Relaxed structures: Sr2Sb2O7

In Sr2Sb2O7, every Sr atom was replaced by Ba or Pb. Each began in the structure of Sr2Sb2O7, and the atoms and the lattice relaxed within its symmetry.

Sr2Sb2O7 (Imma), relaxed in TM (VASP):
{"group": "Imma", "cell": {"a": 7.51, "b": 10.416, "c": 7.725}, "sites": [["O", "4e", 0, 0.25, 0.1505], ["O", "8h", 0, 0.0916, 0.7188], ["O", "16j", 0.204, 0.1188, 0.432], ["Sb", "4b", 0, 0, 0.5], ["Sb", "4c", 0.25, 0.25, 0.25], ["Sr", "4a", 0, 0, 0], ["Sr", "4d", 0.25, 0.25, 0.75]]}

Ba2Sb2O7 (Imma), relaxed in HSE06 (our DFT code):
{"group": "Imma", "cell": {"a": 7.662, "b": 10.597, "c": 7.972}, "sites": [["Ba", "4a", 0, 0, 0], ["Ba", "4d", 0.25, 0.25, 0.75], ["O", "4e", 0, 0.25, 0.1563], ["O", "8h", 0, 0.0883, 0.707], ["O", "16j", 0.1963, 0.1197, 0.4231], ["Sb", "4b", 0, 0, 0.5], ["Sb", "4c", 0.25, 0.25, 0.25]]}

Ba2Sb2O7 (Imma), relaxed in PBEsol (our DFT code):
{"group": "Imma", "cell": {"a": 7.688, "b": 10.605, "c": 7.965}, "sites": [["Ba", "4a", 0, 0, 0], ["Ba", "4d", 0.25, 0.25, 0.75], ["O", "4e", 0, 0.25, 0.1529], ["O", "8h", 0, 0.0888, 0.7093], ["O", "16j", 0.1989, 0.1196, 0.4264], ["Sb", "4b", 0, 0, 0.5], ["Sb", "4c", 0.25, 0.25, 0.25]]}

Ba2Sb2O7 (Imma), relaxed in r2SCAN+rVV10 (our DFT code):
{"group": "Imma", "cell": {"a": 7.667, "b": 10.584, "c": 7.962}, "sites": [["Ba", "4a", 0, 0, 0], ["Ba", "4d", 0.25, 0.25, 0.75], ["O", "4e", 0, 0.25, 0.1541], ["O", "8h", 0, 0.0882, 0.7078], ["O", "16j", 0.1965, 0.1197, 0.424], ["Sb", "4b", 0, 0, 0.5], ["Sb", "4c", 0.25, 0.25, 0.25]]}

Ba2Sb2O7 (Imma), relaxed in TM (VASP):
{"group": "Imma", "cell": {"a": 7.7, "b": 10.621, "c": 7.986}, "sites": [["Ba", "4a", 0, 0, 0], ["Ba", "4d", 0.25, 0.25, 0.75], ["O", "4e", 0, 0.25, 0.1522], ["O", "8h", 0, 0.0886, 0.7089], ["O", "16j", 0.1973, 0.1197, 0.4253], ["Sb", "4b", 0, 0, 0.5], ["Sb", "4c", 0.25, 0.25, 0.25]]}

Pb2Sb2O7 (Imma), relaxed in PBEsol (our DFT code):
{"group": "Imma", "cell": {"a": 7.514, "b": 10.464, "c": 7.833}, "sites": [["O", "4e", 0, 0.25, 0.156], ["O", "8h", 0, 0.0903, 0.717], ["O", "16j", 0.2023, 0.1189, 0.4297], ["Pb", "4a", 0, 0, 0], ["Pb", "4d", 0.25, 0.25, 0.75], ["Sb", "4b", 0, 0, 0.5], ["Sb", "4c", 0.25, 0.25, 0.25]]}

Pb2Sb2O7 (Imma), relaxed in r2SCAN (our DFT code):
{"group": "Imma", "cell": {"a": 7.504, "b": 10.456, "c": 7.843}, "sites": [["O", "4e", 0, 0.25, 0.1578], ["O", "8h", 0, 0.0899, 0.7155], ["O", "16j", 0.2001, 0.1188, 0.4273], ["Pb", "4a", 0, 0, 0], ["Pb", "4d", 0.25, 0.25, 0.75], ["Sb", "4b", 0, 0, 0.5], ["Sb", "4c", 0.25, 0.25, 0.25]]}

Pb2Sb2O7 (Imma), relaxed in r2SCAN+rVV10 (our DFT code):
{"group": "Imma", "cell": {"a": 7.484, "b": 10.423, "c": 7.816}, "sites": [["O", "4e", 0, 0.25, 0.157], ["O", "8h", 0, 0.0901, 0.7159], ["O", "16j", 0.2002, 0.1188, 0.4276], ["Pb", "4a", 0, 0, 0], ["Pb", "4d", 0.25, 0.25, 0.75], ["Sb", "4b", 0, 0, 0.5], ["Sb", "4c", 0.25, 0.25, 0.25]]}

Pb2Sb2O7 (Imma), relaxed in TM (VASP):
{"group": "Imma", "cell": {"a": 7.523, "b": 10.464, "c": 7.848}, "sites": [["O", "4e", 0, 0.25, 0.1548], ["O", "8h", 0, 0.0902, 0.7165], ["O", "16j", 0.2011, 0.1189, 0.4288], ["Pb", "4a", 0, 0, 0], ["Pb", "4d", 0.25, 0.25, 0.75], ["Sb", "4b", 0, 0, 0.5], ["Sb", "4c", 0.25, 0.25, 0.25]]}

Ba2Sb2O7 (Imma), held on the lattice of Sr2Sb2O7, relaxed in HSE06 (our DFT code):
{"group": "Imma", "cell": {"a": 7.463, "b": 10.386, "c": 7.704}, "sites": [["Ba", "4a", 0, 0, 0], ["Ba", "4d", 0.25, 0.25, 0.75], ["O", "4e", 0, 0.25, 0.1508], ["O", "8h", 0, 0.0896, 0.7107], ["O", "16j", 0.1964, 0.1196, 0.425], ["Sb", "4b", 0, 0, 0.5], ["Sb", "4c", 0.25, 0.25, 0.25]]}

Ba2Sb2O7 (Imma), held on the lattice of Sr2Sb2O7, relaxed in PBEsol (our DFT code):
{"group": "Imma", "cell": {"a": 7.49, "b": 10.396, "c": 7.699}, "sites": [["Ba", "4a", 0, 0, 0], ["Ba", "4d", 0.25, 0.25, 0.75], ["O", "4e", 0, 0.25, 0.1475], ["O", "8h", 0, 0.0905, 0.7124], ["O", "16j", 0.1988, 0.1195, 0.4279], ["Sb", "4b", 0, 0, 0.5], ["Sb", "4c", 0.25, 0.25, 0.25]]}

Ba2Sb2O7 (Imma), held on the lattice of Sr2Sb2O7, relaxed in r2SCAN (our DFT code):
{"group": "Imma", "cell": {"a": 7.483, "b": 10.4, "c": 7.714}, "sites": [["Ba", "4a", 0, 0, 0], ["Ba", "4d", 0.25, 0.25, 0.75], ["O", "4e", 0, 0.25, 0.1493], ["O", "8h", 0, 0.0897, 0.7108], ["O", "16j", 0.1964, 0.1196, 0.4253], ["Sb", "4b", 0, 0, 0.5], ["Sb", "4c", 0.25, 0.25, 0.25]]}

Ba2Sb2O7 (Imma), held on the lattice of Sr2Sb2O7, relaxed in r2SCAN+rVV10 (our DFT code):
{"group": "Imma", "cell": {"a": 7.464, "b": 10.369, "c": 7.689}, "sites": [["Ba", "4a", 0, 0, 0], ["Ba", "4d", 0.25, 0.25, 0.75], ["O", "4e", 0, 0.25, 0.1486], ["O", "8h", 0, 0.0899, 0.7112], ["O", "16j", 0.1965, 0.1195, 0.4255], ["Sb", "4b", 0, 0, 0.5], ["Sb", "4c", 0.25, 0.25, 0.25]]}

Ba2Sb2O7 (Imma), held on the lattice of Sr2Sb2O7, relaxed in TM (VASP):
{"group": "Imma", "cell": {"a": 7.51, "b": 10.416, "c": 7.725}, "sites": [["Ba", "4a", 0, 0, 0], ["Ba", "4d", 0.25, 0.25, 0.75], ["O", "4e", 0, 0.25, 0.1469], ["O", "8h", 0, 0.0904, 0.7122], ["O", "16j", 0.1975, 0.1195, 0.4269], ["Sb", "4b", 0, 0, 0.5], ["Sb", "4c", 0.25, 0.25, 0.25]]}
